Trigonal WTi3S7Te from first principles

This crystal was derived from WMo3S7Te (P3m1; itself made from MoS2 by substitution) by replacing Mo by Ti.

The geometry is from PBE+D3(BJ) (VASP, 500 eV cutoff) under symmetry constraints. Single-point runs followed with r2SCAN (VASP).

Computing times, on virtual CPUs of a shared server
Method | k-points | One run
PBE+D3(BJ) (VASP) | 12×12×2 | 3 min on 6 CPUs
r2SCAN (VASP) | 12×12×2 | 21 min on 4 CPUs
One run is the wall time to compute the 12-atom cell from scratch, at fixed geometry with those k-points, plus any analysis of its bands, orbitals and charges, which differs between methods.

The density of states is a broadened average over interpolated bands, and can be 20% or more from the value at the Fermi level itself. The orbitals' densities at the program's own Fermi level add up to more than the PBE+D3(BJ) density of states. Two such values in three are over 10% too low, and some by half. The formation energy's elemental references include the S8 molecule.

The crystal is trigonal (P3m1). Its primitive cell in extended XYZ format, in Å:
12
Lattice="-1.6399 2.8404 0 -1.6399 -2.8404 0 0 0 24.294" pbc="T T T"
S 0 0 7.684
S -1.64 0.947 4.804
S 0 0 10.703
S -1.64 0.947 1.74
S 0 0 19.415
S -1.64 0.947 16.59
S -1.64 0.947 13.574
Ti -1.64 0.947 9.202
Ti 0 0 15.075
Ti -1.64 0.947 20.818
Te 0 0 22.888
W 0 0 3.271

Property | PBE+D3(BJ) | r2SCAN
Formation energy (eV/atom) | −1.079 | n/a
Volume per atom (Å³) | 18.86 | n/a
Density of states within 0.4 eV of E_F (states/eV per atom) | 0.39 | 0.34

It has no band gap in PBE+D3(BJ), and the states at the Fermi level are mainly Ti d. The tight-binding model GFN1-xTB disagrees on the volume per atom, giving 17.04 Å³.